Relaxed structures: CsI

One point defect at a time was put into CsI: I vacancy; I interstitial; Cs interstitial. The perfect cell has 32 atoms. Its lattice was held, and the atoms relaxed.

A neutral I interstitial in CsI (Pm-3m), 32-atom cell, spin-polarized, relaxed in PBE (GPAW):
{"group": "I4/mmm", "cell": {"a": 13.203, "c": 18.672}, "sites": [["Cs", "8i", 0, 0.246, 0], ["Cs", "8j", 0, 0.274, 0.5], ["Cs", "16n", 0, 0.2571, 0.2436], ["I", "2b", 0, 0, 0.5], ["I", "4e", 0, 0, 0.1147], ["I", "4e", 0, 0, 0.3228], ["I", "8g", 0, 0.5, 0.1267], ["I", "16m", 0.2487, 0.2487, 0.3757]]}

A neutral Cs interstitial in CsI (Pm-3m), 32-atom cell, spin-polarized, relaxed in PBE (GPAW):
33
Lattice="9.3358 0 9.3358 0 9.3358 9.3358 0 -9.3358 9.3358" pbc="T T T"
Cs 0.129 -0.031 4.673
I 2.348 -2.334 6.842
I 2.334 2.183 7.17
Cs 0.075 -4.727 9.336
Cs 0.114 -0.097 9.318
Cs 0.05 4.612 9.342
Cs 0.021 9.228 9.318
Cs 4.742 -0.171 9.368
Cs 4.733 4.553 9.739
I 2.195 -7.263 11.52
Cs 4.741 -4.734 11.709
I 2.413 2.267 11.692
I 7.065 2.269 11.688
I 2.417 6.928 11.657
I 2.188 -2.209 11.755
I 7.292 -2.205 11.782
Cs 4.744 4.641 13.662
Cs 0.095 -4.752 13.985
Cs 0.019 -0.047 14.009
Cs 4.739 -0.045 14.002
Cs 0.062 4.587 13.989
Cs 4.744 -4.699 15.352
I 2.286 2.16 16.2
I 7.186 2.17 16.199
I 7.126 6.994 16.173
I 7.145 -7.161 16.498
I 2.276 -2.298 16.455
I 7.205 -2.289 16.45
Cs 4.73 4.542 17.406
Cs 4.739 -0.102 18.655
I 7.283 2.072 20.885
I 7.061 -2.408 20.988
Cs 4.735 0.035 23.298
